Relaxed structures: Lu2CoIn3

In Lu2CoIn3, the spins of the Co atoms were started parallel, alternating in sign from one plane of Co to the next, or absent. Indices refer to the conventional cell of the ordered crystal (P63/mmc). The atoms, the lattice and the sizes of the moments relaxed in each state.

Lu2CoIn3 (P63/mmc), spins ferromagnetic, unstable to distortion according to a learned potential, relaxed in PBEsol (VASP):
{"group": "P6_3/mmc", "cell": {"a": 5.748, "c": 8.647}, "sites": [["Co", "2a", 0, 0, 0], ["In", "6h", 0.1649, 0.3297, 0.75], ["Lu", "4f", "1/3", "2/3", 0.0552]]}

Lu2CoIn3 (P63/mmc), spins alternating (0001) planes, relaxed in PBEsol (VASP):
{"group": "P6_3/mmc", "cell": {"a": 5.748, "c": 8.646}, "sites": [["Co", "2a", 0, 0, 0], ["In", "6h", 0.1649, 0.3297, 0.75], ["Lu", "4f", "1/3", "2/3", 0.0551]]}

Lu2CoIn3 (P63/mmc), no spin, relaxed in PBEsol (VASP):
{"group": "P6_3/mmc", "cell": {"a": 5.748, "c": 8.646}, "sites": [["Co", "2a", 0, 0, 0], ["In", "6h", 0.1649, 0.3297, 0.75], ["Lu", "4f", "1/3", "2/3", 0.0551]]}
